Relaxed structures: CsSmS2

Films of CsSmS2 with (11-20) faces were cut to different thicknesses. Each has the bulk's composition, and bare surfaces. The in-plane lattice was held at the bulk's, and all atoms relaxed.

CsSmS2 (R-3m), spin-polarized, relaxed in PBEsol:
{"group": "R-3m", "cell": {"a": 4.155, "c": 23.619}, "sites": [["Cs", "3a", 0, 0, 0], ["S", "6c", 0, 0, 0.2276], ["Sm", "3b", 0, 0, 0.5]]}

CsSmS2 (R-3m), spin-polarized, relaxed in r2SCAN:
{"group": "R-3m", "cell": {"a": 4.229, "c": 23.956}, "sites": [["Cs", "3a", 0, 0, 0], ["S", "6c", 0, 0, 0.2272], ["Sm", "3b", 0, 0, 0.5]]}

The (11-20) surface of CsSmS2 (R-3m), 4.2 Å film, spin-polarized, relaxed in PBEsol:
8
Lattice="8.2304 -0.0001 0 -2.097 6.8835 0 0 0 15.0772" pbc="T T F"
Cs -1.048 3.442 6.181
S 1.987 1.532 6.557
S 4.146 5.352 6.557
Sm 4.115 0 7.066
Sm 3.067 3.442 8.011
S 5.195 1.91 8.52
S 0.939 4.974 8.52
Cs 0 0 8.897

The (11-20) surface of CsSmS2 (R-3m), 4.2 Å film, spin-polarized, relaxed in r2SCAN:
8
Lattice="8.3501 -0.0086 0 -2.1345 7.0067 0 0 0 15.0772" pbc="T T F"
Cs -1.067 3.503 6.137
S 2.036 1.517 6.518
S 4.179 5.481 6.518
Sm 4.175 -0.004 7.157
Sm 3.108 3.499 7.921
S 5.246 1.977 8.559
S 0.969 5.021 8.559
Cs 0 0 8.94

The (11-20) surface of CsSmS2 (R-3m), 6.2 Å film, spin-polarized, relaxed in PBEsol:
12
Lattice="8.2304 -0.0001 0 -2.097 6.8835 0 0 0 17.1544" pbc="T T F"
Cs -1.048 3.442 6.212
S 2.147 1.756 6.556
S 3.987 5.127 6.556
Sm 4.115 0 6.773
Cs 0 0 8.577
S 5.28 1.674 8.577
Sm 3.067 3.442 8.577
S 0.853 5.21 8.577
Sm 4.115 0 10.381
S 2.147 1.756 10.598
S 3.987 5.127 10.598
Cs -1.048 3.442 10.942
